Relaxed structures: Li2MgPb

In Li2MgPb, every Pb atom was replaced by In or Tl. Each began in the structure of Li2MgPb, and the atoms and the lattice relaxed within its symmetry.

Li2MgPb (Fm-3m), relaxed in LDA (VASP):
{"group": "Fm-3m", "cell": {"a": 6.673}, "sites": [["Li", "8c", 0.25, 0.25, 0.25], ["Mg", "4a", 0, 0, 0], ["Pb", "4b", 0, 0, 0.5]]}

Li2MgIn (Fm-3m), relaxed in LDA (VASP):
{"group": "Fm-3m", "cell": {"a": 6.531}, "sites": [["In", "4b", 0, 0, 0.5], ["Li", "8c", 0.25, 0.25, 0.25], ["Mg", "4a", 0, 0, 0]]}

Li2MgTl (Fm-3m), relaxed in LDA (VASP):
{"group": "Fm-3m", "cell": {"a": 6.56}, "sites": [["Li", "8c", 0.25, 0.25, 0.25], ["Mg", "4a", 0, 0, 0], ["Tl", "4b", 0, 0, 0.5]]}

Li2MgTl (Fm-3m), relaxed in r2SCAN (VASP):
{"group": "Fm-3m", "cell": {"a": 6.679}, "sites": [["Li", "8c", 0.25, 0.25, 0.25], ["Mg", "4a", 0, 0, 0], ["Tl", "4b", 0, 0, 0.5]]}
